Relaxed structures: ScAlN2

In ScAlN2, one N atom in 18 (next to 3 Al and 1 Sc) was replaced by C, O or Se. All runs used one cell of 36 atoms, in which the atoms and the lattice relaxed.

C substituting for N (next to 3 Al and 1 Sc) in ScAlN2 (P3m1), 1 in 18, spin-polarized, relaxed in PBEsol (VASP):
{"group": "R3m", "cell": {"a": 10.054, "c": 15.214}, "sites": [["Al", "9b", 0.218, 0.4359, 0.6686], ["Al", "9b", 0.2221, 0.4441, 0.0008], ["Al", "9b", 0.2221, 0.1111, 0.6668], ["C", "3a", 0, 0, 0.0275], ["N", "3a", 0, 0, 0.363], ["N", "3a", 0, 0, 0.6971], ["N", "9b", 0.2217, 0.1109, 0.5427], ["N", "9b", 0.2219, 0.4439, 0.8771], ["N", "9b", 0.222, 0.111, 0.8777], ["N", "18c", 0.0037, 0.3341, 0.3642], ["Sc", "3a", 0, 0, 0.1721], ["Sc", "3a", 0, 0, 0.5041], ["Sc", "3a", 0, 0, 0.8387], ["Sc", "18c", 0, 0.3333, 0.5052]]}

O substituting for N (next to 3 Al and 1 Sc) in ScAlN2 (P3m1), 1 in 18, spin-polarized, relaxed in PBEsol (VASP):
{"group": "R3m", "cell": {"a": 9.939, "c": 15.565}, "sites": [["Al", "9b", 0.2179, 0.4358, 0.6658], ["Al", "9b", 0.2221, 0.111, 0.6655], ["Al", "9b", 0.2222, 0.4444, 0.9994], ["N", "3a", 0, 0, 0.3628], ["N", "3a", 0, 0, 0.6966], ["N", "9b", 0.2188, 0.1094, 0.8804], ["N", "9b", 0.2219, 0.4439, 0.8782], ["N", "9b", 0.2222, 0.4444, 0.2117], ["N", "18c", 0.0005, 0.3338, 0.6982], ["O", "3a", 0, 0, 0.033], ["Sc", "3a", 0, 0, 0.1738], ["Sc", "3a", 0, 0, 0.5028], ["Sc", "3a", 0, 0, 0.834], ["Sc", "18c", 0.0008, 0.3334, 0.5041]]}

Se substituting for N (next to 3 Al and 1 Sc) in ScAlN2 (P3m1), 1 in 18, relaxed in PBEsol (VASP):
{"group": "R3m", "cell": {"a": 10.055, "c": 15.794}, "sites": [["Al", "9b", 0.2027, 0.4054, 0.6588], ["Al", "9b", 0.2165, 0.433, 0.0022], ["Al", "9b", 0.2206, 0.1103, 0.6633], ["N", "3a", 0, 0, 0.3585], ["N", "3a", 0, 0, 0.6966], ["N", "9b", 0.217, 0.434, 0.884], ["N", "9b", 0.2204, 0.4409, 0.5425], ["N", "9b", 0.2219, 0.111, 0.5423], ["N", "18c", 0.0078, 0.3379, 0.3641], ["Sc", "3a", 0, 0, 0.2117], ["Sc", "3a", 0, 0, 0.4994], ["Sc", "3a", 0, 0, 0.8365], ["Sc", "18c", 0.0023, 0.3349, 0.8347], ["Se", "3a", 0, 0, 0.0451]]}
